Computed properties of V5MnRu4 (P4/mmm)

The starting structure is a calculated one from the Alexandria database (agm003639651).

How was it computed?
Our DFT code relaxed the cell in r2SCAN, with our DFT code's soft PAW datasets, plane waves to 500 eV, Gaussian smearing of 0.1 eV. That geometry also served for the hybrid HSE06 (our DFT code). A copy was also relaxed with PBEsol (our DFT code) and the machine-learned potential SevenNet-0.

Computing times, on virtual CPUs of a shared AMD EPYC server
Method | k-points | One run
r2SCAN (our DFT code) | 12×12×2 | 61 s on 1 CPU
r2SCAN (VASP) | 12×12×2 | not given
PBEsol (our DFT code) | 12×12×2 | 39 s on 1 CPU
r2SCAN+rVV10 (our DFT code) | 12×12×2 | 37 s on 1 CPU
HSE06 (our DFT code) | 11×11×2 | 42 s on 6 CPUs
HSE12s (our DFT code) | 11×11×2 | 57 s on 6 CPUs
SevenNet-0 | n/a | under 1 s on 1 CPU
One run is the wall time to compute the 10-atom cell from scratch, at fixed geometry with those k-points, plus any analysis of its bands, orbitals and charges, which differs between methods.

The properties listed below are for a state with no moment on Mn. The formation energy's elemental references include antiferromagnetic fcc Mn. HSE06 tends to make a metal's bands too wide and its moments too large, so a GGA is often nearer to measurement. The density of states is a broadened average over interpolated bands, and can be 20% or more from the value at the Fermi level itself.

What does the calculation predict?
Property | Method and value
Formation energy (eV/atom) | r2SCAN gives −0.266, PBEsol gives −0.247, SevenNet-0 gives −0.270
Volume per atom (Å³) | r2SCAN gives 12.98, PBEsol gives 12.78, SevenNet-0 gives 13.26
Bulk modulus (GPa) | PBEsol gives 274, SevenNet-0 gives 230
Density of states at E_F (states/eV per atom) | r2SCAN gives 1.27, HSE06 gives 0.96, PBEsol gives 1.32
Shear modulus (GPa) | PBEsol gives 97, SevenNet-0 gives 54
Debye temperature from elasticity (K) | PBEsol gives 461, SevenNet-0 gives 349

It has no band gap in r2SCAN, and the states at the Fermi level are mainly V d. It has none in HSE06 or HSE12s either.

What is known of its stability?
At 0 K, PBEsol finds no imaginary vibration at the zone centre.

Where are the atoms?
The crystal is tetragonal (P4/mmm). Its primitive cell in POSCAR format:
V5MnRu4
1.0
2.9537 0 0
0 2.9537 0
0 0 14.8815
V Mn Ru
5 1 4
Direct
0 0 0
0 0 0.2038
0 0 0.7962
0 0 0.4092
0 0 0.5908
0.5 0.5 0.5
0.5 0.5 0.1007
0.5 0.5 0.8993
0.5 0.5 0.3044
0.5 0.5 0.6956